Fe6Al2B (P-62m)

The starting structure is a calculated one from the Alexandria database (agm003501290).

VASP relaxed the cell in PBEsol, with PBE PAW potentials (B, Al, Fe), a 520 eV cutoff, Gaussian smearing of 0.1 eV. A copy was also relaxed with the machine-learned potential MACE-MPA-0.

Computing times, on virtual CPUs of a shared Intel Xeon server
Method | k-points | One run
PBEsol (VASP) | 6×6×12 | not given
MS-B86bl (VASP) | 6×6×12 | not given
r2SCAN (VASP) | 6×6×12 | not given
MACE-MPA-0 | n/a | under 1 s on 1 CPU
PBEsol+DMFT (w2dynamics) | 16×8×8 | 8.6 min on 8 CPUs
One run is the wall time to compute the 9-atom cell from scratch, at fixed geometry with those k-points, plus any analysis of its bands, orbitals and charges, which differs between methods. DMFT's k-points and times are for primitive cells, which can have fewer atoms, and one run covers its bands and all the iterations of its loop.

The anisotropy is the energy with the spins across an axis, as a mean over such directions, less that with them along it. Here that axis is the crystal's main axis of symmetry. It is the spin-orbit part alone, with no dipolar or shape energy, for a perfectly ordered crystal at 0 K, from the magnetic force theorem on a finer k-mesh than the one listed (in the first method, 12×12×23). In tests on 17 metals, PBEsol gave the measured sign for 16, but came within a factor of two for only 10. Bulk Fe6Al2B was computed with parallel spins. At its relaxed geometry under PBEsol, the lower of two antiparallel starts ends about 70 meV per magnetic atom higher, and no other order was tried.

The crystal is hexagonal (P-62m). Its primitive cell in extended XYZ format, in Å:
9
Lattice="6.3607 0 0 -3.1804 5.5086 0 0 0 2.8098" pbc="T T T"
B 0 0 1.405
Al 3.18 1.836 0
Al 0 3.672 0
Fe -2.424 4.199 0
Fe 4.848 0 0
Fe 0.756 1.31 0
Fe -1.171 2.029 1.405
Fe 2.343 0 1.405
Fe 2.009 3.48 1.405

At 0 K, MACE-MPA-0 finds no imaginary vibration in a supercell of 18 atoms.

Property | Method and value
Formation energy (eV/atom) | PBEsol gives −0.223, MACE-MPA-0 gives −0.189
Spin moment per atom (μB) | PBEsol gives 1.33
Volume per atom (Å³) | PBEsol gives 10.94, MACE-MPA-0 gives 11.42
Magnetocrystalline anisotropy (positive for an easy axis), in meV/atom | PBEsol gives −0.061

It has no band gap in PBEsol, and the states at the Fermi level are mainly Fe d. Dynamical mean-field theory (PBEsol+DMFT in w2dynamics; U = 6.6 eV and J = 0.82 eV on Fe d) describes the paramagnet at 600 K. Such results depend on U and J. The paramagnet is a bad metal, in which d electrons of Fe scatter too strongly to form quasiparticles, so it has no mass enhancement. It has unscreened d moments of up to 1.6 μB.